Relaxed structures: TaMoTe4

Biaxial strain was applied to TaMoTe4 in the (0001) plane. Positive strain is tensile. The atoms and the rest of the lattice relaxed, so that the only stress is the imposed one.

TaMoTe4 (P-6m2), relaxed in LDA (GPAW):
{"group": "P-6m2", "cell": {"a": 3.534, "c": 13.445}, "sites": [["Mo", "1b", 0, 0, 0.5], ["Ta", "1c", "1/3", "2/3", 0], ["Te", "2g", 0, 0, 0.1365], ["Te", "2h", "1/3", "2/3", 0.3689]]}

TaMoTe4 (P-6m2), -2.4% biaxial strain in the (0001) plane, relaxed in rev-vdW-DF2 (VASP):
{"group": "P-6m2", "cell": {"a": 3.519, "c": 14.094}, "sites": [["Mo", "1b", 0, 0, 0.5], ["Ta", "1c", "1/3", "2/3", 0], ["Te", "2g", 0, 0, 0.1346], ["Te", "2h", "1/3", "2/3", 0.3708]]}

TaMoTe4 (P-6m2), -1.2% biaxial strain in the (0001) plane, relaxed in rev-vdW-DF2 (VASP):
{"group": "P-6m2", "cell": {"a": 3.562, "c": 14.008}, "sites": [["Mo", "1b", 0, 0, 0.5], ["Ta", "1c", "1/3", "2/3", 0], ["Te", "2g", 0, 0, 0.134], ["Te", "2h", "1/3", "2/3", 0.3712]]}

TaMoTe4 (P-6m2), +1.2% biaxial strain in the (0001) plane, relaxed in rev-vdW-DF2 (VASP):
{"group": "P-6m2", "cell": {"a": 3.649, "c": 13.775}, "sites": [["Mo", "1b", 0, 0, 0.5], ["Ta", "1c", "1/3", "2/3", 0], ["Te", "2g", 0, 0, 0.1337], ["Te", "2h", "1/3", "2/3", 0.3714]]}

TaMoTe4 (P-6m2), +2.4% biaxial strain in the (0001) plane, relaxed in rev-vdW-DF2 (VASP):
{"group": "P-6m2", "cell": {"a": 3.692, "c": 13.683}, "sites": [["Mo", "1b", 0, 0, 0.5], ["Ta", "1c", "1/3", "2/3", 0], ["Te", "2g", 0, 0, 0.1333], ["Te", "2h", "1/3", "2/3", 0.3716]]}

TaMoTe4 (P-6m2), +2.4% biaxial strain in the (0001) plane, relaxed in LDA (GPAW):
{"group": "P-6m2", "cell": {"a": 3.618, "c": 13.285}, "sites": [["Mo", "1b", 0, 0, 0.5], ["Ta", "1c", "1/3", "2/3", 0], ["Te", "2g", 0, 0, 0.1355], ["Te", "2h", "1/3", "2/3", 0.3697]]}

TaMoTe4 (P-6m2), +2.4% biaxial strain in the (0001) plane, other dimensions held, relaxed in rev-vdW-DF2 (VASP):
{"group": "P-6m2", "cell": {"a": 3.692, "c": 13.894}, "sites": [["Mo", "1b", 0, 0, 0.5], ["Ta", "1c", "1/3", "2/3", 0], ["Te", "2g", 0, 0, 0.1317], ["Te", "2h", "1/3", "2/3", 0.3733]]}
